Relaxed structures: Ir5Sn7

A uniaxial stress strained Ir5Sn7 along [001]. Positive strain is tensile. The atoms and the rest of the lattice relaxed, so that the only stress is the imposed one.

Ir5Sn7 (I4mm), -1.5% uniaxial strain along [001], relaxed in PBE (VASP):
{"group": "I4mm", "cell": {"a": 8.701, "c": 6.458}, "sites": [["Ir", "2a", 0, 0, 0.4992], ["Ir", "8d", 0, 0.2438, 0.1772], ["Sn", "2a", 0, 0, 0.9024], ["Sn", "4b", 0, 0.5, 0.4165], ["Sn", "8c", 0.2144, 0.2144, 0.5107]]}

Ir5Sn7 (I4mm), +1.5% uniaxial strain along [001], relaxed in PBE (VASP):
{"group": "I4mm", "cell": {"a": 8.633, "c": 6.654}, "sites": [["Ir", "2a", 0, 0, 0.5017], ["Ir", "8d", 0, 0.2431, 0.1788], ["Sn", "2a", 0, 0, 0.9001], ["Sn", "4b", 0, 0.5, 0.4155], ["Sn", "8c", 0.2153, 0.2153, 0.5095]]}

Ir5Sn7 (I4mm), +3% uniaxial strain along [001], relaxed in PBE (VASP):
{"group": "I4mm", "cell": {"a": 8.604, "c": 6.753}, "sites": [["Ir", "2a", 0, 0, 0.5025], ["Ir", "8d", 0, 0.2428, 0.1795], ["Sn", "2a", 0, 0, 0.8994], ["Sn", "4b", 0, 0.5, 0.4146], ["Sn", "8c", 0.2157, 0.2157, 0.5092]]}

Ir5Sn7 (I4mm), +3% uniaxial strain along [001], other dimensions held, relaxed in PBE (VASP):
{"group": "I4mm", "cell": {"a": 8.665, "c": 6.753}, "sites": [["Ir", "2a", 0, 0, 0.5031], ["Ir", "8d", 0, 0.2428, 0.1792], ["Sn", "2a", 0, 0, 0.9008], ["Sn", "4b", 0, 0.5, 0.4144], ["Sn", "8c", 0.2154, 0.2154, 0.5092]]}
